Relaxed structures: FeCo2PtNi4

In FeCo2PtNi4, one Pt atom in 4 was replaced by Pd or Ag. All runs used one cell of 32 atoms, in which the atoms and the lattice relaxed.

FeCo2PtNi4 (P4/mmm), spin-polarized, relaxed in r2SCAN:
{"group": "P4/mmm", "cell": {"a": 5.034, "c": 3.63}, "sites": [["Co", "2f", 0, 0.5, 0], ["Fe", "1c", 0.5, 0.5, 0], ["Ni", "4k", 0.2536, 0.2536, 0.5], ["Pt", "1a", 0, 0, 0]]}

FeCo2PtNi4 (P4/mmm), spin-polarized, relaxed in PBEsol:
{"group": "P4/mmm", "cell": {"a": 5.0, "c": 3.583}, "sites": [["Co", "2f", 0, 0.5, 0], ["Fe", "1c", 0.5, 0.5, 0], ["Ni", "4k", 0.2551, 0.2551, 0.5], ["Pt", "1a", 0, 0, 0]]}

Pd substituting for Pt in FeCo2PtNi4 (P4/mmm), 1 in 4, spin-polarized, relaxed in r2SCAN:
{"group": "I4/mmm", "cell": {"a": 10.066, "c": 7.249}, "sites": [["Co", "8i", 0, 0.2502, 0], ["Co", "8j", 0, 0.25, 0.5], ["Fe", "8h", 0.2496, 0.2496, 0], ["Ni", "16k", 0.1268, 0.3732, 0.25], ["Ni", "16m", 0.1267, 0.1267, 0.2501], ["Pd", "2a", 0, 0, 0], ["Pt", "2b", 0, 0, 0.5], ["Pt", "4c", 0, 0.5, 0]]}

Pd substituting for Pt in FeCo2PtNi4 (P4/mmm), 1 in 4, spin-polarized, relaxed in PBEsol:
{"group": "I4/mmm", "cell": {"a": 10.002, "c": 7.148}, "sites": [["Co", "8i", 0, 0.25, 0], ["Co", "8j", 0, 0.2499, 0.5], ["Fe", "8h", 0.2496, 0.2496, 0], ["Ni", "16k", 0.1276, 0.3724, 0.25], ["Ni", "16m", 0.1276, 0.1276, 0.2502], ["Pd", "2a", 0, 0, 0], ["Pt", "2b", 0, 0, 0.5], ["Pt", "4c", 0, 0.5, 0]]}

Ag substituting for Pt in FeCo2PtNi4 (P4/mmm), 1 in 4, spin-polarized, relaxed in r2SCAN:
{"group": "I4/mmm", "cell": {"a": 10.099, "c": 7.227}, "sites": [["Ag", "2a", 0, 0, 0], ["Co", "8i", 0, 0.2524, 0], ["Co", "8j", 0, 0.2502, 0.5], ["Fe", "8h", 0.2489, 0.2489, 0], ["Ni", "16k", 0.1266, 0.3734, 0.25], ["Ni", "16m", 0.1283, 0.1283, 0.2528], ["Pt", "2b", 0, 0, 0.5], ["Pt", "4c", 0, 0.5, 0]]}

Ag substituting for Pt in FeCo2PtNi4 (P4/mmm), 1 in 4, spin-polarized, relaxed in PBEsol:
{"group": "I4/mmm", "cell": {"a": 10.027, "c": 7.138}, "sites": [["Ag", "2a", 0, 0, 0], ["Co", "8i", 0, 0.2522, 0], ["Co", "8j", 0, 0.25, 0.5], ["Fe", "8h", 0.2488, 0.2488, 0], ["Ni", "16k", 0.1275, 0.3725, 0.25], ["Ni", "16m", 0.129, 0.129, 0.2532], ["Pt", "2b", 0, 0, 0.5], ["Pt", "4c", 0, 0.5, 0]]}
